Orthorhombic AuAlSTe from first principles

AuAlSTe was built from CuAlSTe (I212121; itself made from CuAlTe2 by substitution) by replacing Cu by Au.

How was it computed?
VASP relaxed the cell in PBEsol, with PBE PAW potentials (Al, S, Te, Au), a 500 eV cutoff, Gaussian smearing of 0.02 eV. That geometry also served for the hybrid r2SCAN0 (VASP) and r2SCAN (VASP).

Computing times, on virtual CPUs of a shared Intel Xeon server
Method | k-points | One run
PBEsol (VASP) | 6×6×6 | 2.8 min on 1 CPU
r2SCAN (VASP) | 6×6×6 | 12 min on 2 CPUs
r2SCAN0 (VASP) | 4×4×4 | 11 min on 16 CPUs
One run is the wall time to compute the 8-atom cell from scratch, at fixed geometry with those k-points, plus any analysis of its bands, orbitals and charges, which differs between methods.

A machine-learned potential finds that this structure, once disturbed, distorts and gains at least 48 meV per atom. Spin-orbit coupling is left out of the properties listed below, though the crystal holds Te. The formation energy's elemental references include the S8 molecule.

Where are the atoms?
The crystal is orthorhombic (I212121). Its primitive cell in fractional coordinates:
a, b, c = 7.045, 7.045, 7.045 Å; α, β, γ = 130.14°, 130.9°, 72.58°
Al 0.392 0.642 0.25
Al 0.108 0.858 0.75
S 0.25 0.9655 0.2155
S 0.75 0.5345 0.2845
Au 0.8942 0.1442 0.25
Au 0.6058 0.3558 0.75
Te 0.4893 0.75 0.7393
Te 0.0107 0.25 0.7607

Al has 2 S at 2.30 and 2 Te at 2.60 Å.

What does the calculation predict?
Property | Method and value
Band gap (eV) | PBEsol gives 0.24, r2SCAN0 gives 2.01, r2SCAN gives 0.70
Formation energy (eV/atom) | PBEsol gives −0.367
Volume per atom (Å³) | PBEsol gives 24.68
Harmonic-mean electron mass (m_e) | r2SCAN gives 0.132

The PBEsol gap is so narrow that the bands may be crossed or inverted. The machine-learned potential PET-OMat-S has no result, as it relaxes the crystal to another structure.